SrMg4SO4 (C2/m)

This crystal was derived from SrCa4S5 (C2/m) by replacing Ca by Mg, then replacing 80% of the S by O in an ordered pattern.

How was it computed?
Structure relaxed by r2SCAN in our DFT code. Also run on that structure: the hybrid HSE06 (VASP) and mTASK (VASP). Relaxed separately: PBEsol (our DFT code).

Computing times, on virtual CPUs of a shared Intel Xeon server
Method | k-points | One run
r2SCAN (our DFT code) | 6×6×6 | 3.5 min on 1 CPU
PBEsol (our DFT code) | 6×6×6 | 1.8 min on 1 CPU
mTASK (VASP) | 6×6×6 | not given
HSE06 (VASP) | 4×4×4 | not given
One run is the wall time to compute the 10-atom cell from scratch, at fixed geometry with those k-points, plus any analysis of its bands, orbitals and charges, which differs between methods.

The formation energy's elemental references include the S8 molecule. mTASK is a more strongly nonlocal form of the meta-GGA TASK, made for the gaps of low-dimensional materials.

Where are the atoms?
data_SrMg4SO4
_symmetry_space_group_name_H-M 'C2/m'
_symmetry_Int_Tables_number 12
_cell_length_a 11.299
_cell_length_b 3.229
_cell_length_c 7.839
_cell_angle_alpha 90
_cell_angle_beta 114.88
_cell_angle_gamma 90
loop_
_atom_site_label
_atom_site_fract_x
_atom_site_fract_y
_atom_site_fract_z
S1 0 0 0.5
O1 0.2048 0 0.3182
O2 0.3669 0 0.0782
Mg1 0.7947 0 0.175
Mg2 0.363 0 0.5734
Sr1 0 0 0

Sr has 6 O at 2.45 to 2.59 Å.

What does the calculation predict?
Property | r2SCAN | HSE06 | PBEsol | mTASK
Band gap (eV) | 2.68 | 3.19 | 2.00 | 4.73
Formation energy (eV/atom) | −2.515 | n/a | −2.340 | n/a
Volume per atom (Å³) | 12.97 | n/a | 12.85 | n/a
Bulk modulus (GPa) | n/a | n/a | 92 | n/a
Harmonic-mean electron mass (m_e) | 0.337 | n/a | 0.300 | 0.393
Long-wavelength refractive index | 1.90 | n/a | 2.00 | n/a

In r2SCAN the gap is nearly direct; the valence edge is mainly S p; the conduction edge is mainly Mg s, Sr s and O s.

What is known of its stability?
At 0 K, r2SCAN finds it unstable, with imaginary vibration at the zone centre (down to 29i cm⁻¹).